Computed properties of TaWMo2Se8 (P-6m2)

The starting structure is that of MoSe2 (P6_3/mmc), with 1/4 of the Mo replaced by W and 1/4 of the Mo replaced by Ta in one ordered arrangement.

We optimised the atoms and lattice with plane-wave PBE+D3(BJ) in VASP, keeping the symmetry.

Computing times, on virtual CPUs of a shared server
Method | k-points | One run
PBE+D3(BJ) (VASP) | 12×12×2 | 4.9 min on 4 CPUs
One run is the wall time to compute the 12-atom cell from scratch, at fixed geometry with those k-points, plus any analysis of its bands, orbitals and charges, which differs between methods.

The density of states is a broadened average over interpolated bands, and can be 20% or more from the value at the Fermi level itself. The k-mesh alone can make changes of about 3% in the density of states, so its trend here is hardly resolved.

The crystal is hexagonal (P-6m2). Its primitive cell in POSCAR format:
TaWMo2Se8
1.0
0 -2.8724 1.6584
0 2.8724 1.6584
-25.3888 0 0
Se Mo Ta W
8 2 1 1
Direct
0.3333 0.6667 0.0678
0.6667 0.3333 0.8151
0.3333 0.6667 0.9322
0.6667 0.3333 0.6842
0.3333 0.6667 0.5659
0.6667 0.3333 0.3158
0.3333 0.6667 0.4341
0.6667 0.3333 0.1849
0.3333 0.6667 0.7496
0.3333 0.6667 0.2504
0.6667 0.3333 0
0.6667 0.3333 0.5

Property | PBE+D3(BJ)
Formation energy (eV/atom) | −0.669
Volume per atom (Å³) | 20.16
Density of states within 0.4 eV of E_F (states/eV per atom) | 0.20

It has no band gap in PBE+D3(BJ), and the states at the Fermi level are mainly Ta d and Se p.